Trigonal HfZr2GeC4 from first principles

This crystal was derived from HfZr2SiC4 (P3m1; itself made from SiC by substitution) by replacing Si by Ge.

How was it computed?
Structure relaxed by r2SCAN in our DFT code. Also run on that structure: the hybrid HSE06 (our DFT code).

Computing times, on virtual CPUs of a shared AMD EPYC server
Method | k-points | One run
r2SCAN (our DFT code) | 9×9×2 | 30 s on 1 CPU
LAK (VASP) | 9×9×2 | not given
HLE17 (VASP) | 9×9×2 | not given
HSE06 (our DFT code) | 5×5×1 | 28 s on 1 CPU
Hartree-Fock (our DFT code) | 5×5×1 | 55 s on 1 CPU
One run is the wall time to compute the 8-atom cell from scratch, at fixed geometry with those k-points, plus any analysis of its bands, orbitals and charges, which differs between methods.

The formation energy's elemental references include diamond-cubic C. For the thermal conductivity, force constants were fitted to randomly displaced supercells, with k-meshes of their own, for the phonons' Boltzmann equation with three-phonon, four-phonon and isotope scattering. The crystal is perfect, ordered and at its 0 K volume, and conduction and scattering by electrons are left out. With r2SCAN or PBEsol, half of about 90 measured crystals came within a fifth and nine in ten within a factor of 2, not counting the softest and most anharmonic, for which no value is given. A random alloy can conduct several times less than an ordered one, and tens of times less if its masses differ widely. A learned potential lacks long-range dipole forces, and is typically 10 to 25% from DFT.

Where are the atoms?
data_HfZr2GeC4
_symmetry_space_group_name_H-M 'P3m1'
_symmetry_Int_Tables_number 156
_cell_length_a 3.505
_cell_length_b 3.505
_cell_length_c 11.51
_cell_angle_alpha 90
_cell_angle_beta 90
_cell_angle_gamma 120
loop_
_atom_site_label
_atom_site_fract_x
_atom_site_fract_y
_atom_site_fract_z
C1 0 0 0.7407
C2 0.6667 0.3333 0.255
C3 0.3333 0.6667 0.5113
C4 0.3333 0.6667 0.9943
Ge1 0.3333 0.6667 0.6854
Zr1 0.6667 0.3333 0.4458
Zr2 0.3333 0.6667 0.1873
Hf1 0 0 0.9322

What is known of its stability?
At 0 K, r2SCAN finds no imaginary vibration at the zone centre.

What does the calculation predict?
Method | Band gap (eV) | Formation energy (eV/atom) | Volume per atom (Å³) | Mean lattice thermal conductivity at 300 K (W/(m K))
r2SCAN | 0.95 | −0.176 | 15.31 | 39.5
HSE06 | 1.38 | n/a | n/a | n/a

In r2SCAN the gap is indirect; the valence edge is mainly C p; the conduction edge is mainly Zr d and Hf d. Hartree-Fock typically makes a semiconductor's gap 5.9 eV too wide. Hartree-Fock in our DFT code disagrees on the band gap, giving 7.09 eV. The machine-learned potential PET-OMAD-S disagrees on the formation energy, giving 0.022 eV/atom.